Relaxed structures: RhPt2CuAl8

In RhPt2CuAl8, one Al atom in 16 was replaced by Zn or Ga. All runs used one cell of 24 atoms, in which the atoms and the lattice relaxed.

RhPt2CuAl8 (P422), relaxed in PBEsol (VASP):
{"group": "P422", "cell": {"a": 6.003, "c": 5.18}, "sites": [["Al", "8p", 0.1593, 0.3349, 0.7526], ["Cu", "1d", 0.5, 0.5, 0.5], ["Pt", "1b", 0, 0, 0.5], ["Pt", "1c", 0.5, 0.5, 0], ["Rh", "1a", 0, 0, 0]]}

Zn substituting for Al in RhPt2CuAl8 (P422), 1 in 16, relaxed in PBEsol (VASP):
24
Lattice="5.9933 0.0246 5.2079 0.0296 5.9851 5.2019 -0.0196 -5.9856 5.2025" pbc="T T T"
Al 2.003 -0.924 3.916
Zn 1.012 2.01 3.867
Pt 2.996 -2.975 5.208
Rh 0.031 5.969 5.202
Al 1.965 -5.005 6.508
Al 0.952 -2.004 6.477
Al 3.979 -0.935 6.499
Al 1.977 0.996 6.459
Al 5.053 2.016 6.499
Al 0.976 3.973 6.499
Cu 3.005 -2.969 7.81
Pt 0.013 -0.014 7.805
Pt 5.974 -0.002 7.81
Cu 3.016 3.008 7.812
Al 3.969 -5.004 9.125
Al 5.044 -2.001 9.126
Al 2.017 -0.953 9.117
Al 4.001 0.977 9.121
Al 1.004 1.973 9.124
Al 5.022 4.029 9.121
Pt 3.015 -2.958 10.423
Rh 5.975 0.011 10.41
Al 3.994 -0.938 11.7
Al 5.046 2.013 11.71

Ga substituting for Al in RhPt2CuAl8 (P422), 1 in 16, relaxed in PBEsol (VASP):
24
Lattice="6.0068 0.01 5.1871 0.0121 6.0096 5.1847 -0.0026 -6.0043 5.1787" pbc="T T T"
Al 2.018 -0.94 3.9
Ga 0.899 2.088 3.873
Al 0.956 -2.001 6.432
Al 2.012 0.97 6.447
Al 2.009 -5.048 6.476
Al 3.999 -0.953 6.463
Al 5.054 2.01 6.451
Al 0.976 3.999 6.487
Cu 3.001 -3 7.78
Pt 0.017 -0.013 7.773
Pt 5.994 -0.007 7.779
Cu 3.021 3.008 7.782
Al 3.997 -5.044 9.088
Al 5.062 -2.01 9.095
Al 2.028 -0.948 9.082
Al 3.991 0.964 9.085
Al 0.974 2.007 9.087
Al 5.068 4.001 9.093
Pt 3.02 -2.987 10.371
Rh 0.022 -0.006 10.364
Rh 6.004 0.025 10.364
Pt 3.022 3.012 10.371
Al 4.012 -0.952 11.649
Al 5.047 2.014 11.679
